Relaxed structures: Ta3Te2

Sheets with different numbers of (001) layers were taken from layered Ta3Te2, stacked as in the bulk. Each sheet stands free in vacuum, and its atoms and in-plane lattice relaxed.

Ta3Te2 (I4/mmm), relaxed in rVV10:
{"group": "I4/mmm", "cell": {"a": 3.518, "c": 18.752}, "sites": [["Ta", "2a", 0, 0, 0], ["Ta", "4e", 0, 0, 0.42], ["Te", "4e", 0, 0, 0.1636]]}

A sheet of Ta3Te2 (I4/mmm), 1 layer, relaxed in r2SCAN+D3(BJ):
5
Lattice="3.4724 0 0 0 3.4724 0 0 0 19.1196" pbc="T T F"
Te 0 0 6.547
Ta 1.736 1.736 8.07
Ta 0 0 9.56
Ta 1.736 1.736 11.049
Te 0 0 12.573

A sheet of Ta3Te2 (I4/mmm), 1 layer, relaxed in rVV10:
5
Lattice="3.5178 0 0 0 3.5178 0 0 0 19.1196" pbc="T T F"
Te 0 0 6.493
Ta 1.759 1.759 8.062
Ta 0 0 9.56
Ta 1.759 1.759 11.057
Te 0 0 12.626

A sheet of Ta3Te2 (I4/mmm), 2 layers, relaxed in r2SCAN+D3(BJ):
10
Lattice="3.4709 0 0 0 3.4709 0 0 0 28.4919" pbc="T T F"
Te 0 0 6.641
Ta 1.735 1.735 8.165
Ta 0 0 9.653
Ta 1.735 1.735 11.148
Te 0 0 12.659
Te 1.735 1.735 15.832
Ta 0 0 17.344
Ta 1.735 1.735 18.839
Ta 0 0 20.327
Te 1.735 1.735 21.851

A sheet of Ta3Te2 (I4/mmm), 2 layers, relaxed in rVV10:
10
Lattice="3.5181 0 0 0 3.5181 0 0 0 28.4919" pbc="T T F"
Te 0 0 6.493
Ta 1.759 1.759 8.065
Ta 0 0 9.56
Ta 1.759 1.759 11.062
Te 0 0 12.626
Te 1.759 1.759 15.866
Ta 0 0 17.43
Ta 1.759 1.759 18.932
Ta 0 0 20.427
Te 1.759 1.759 21.999
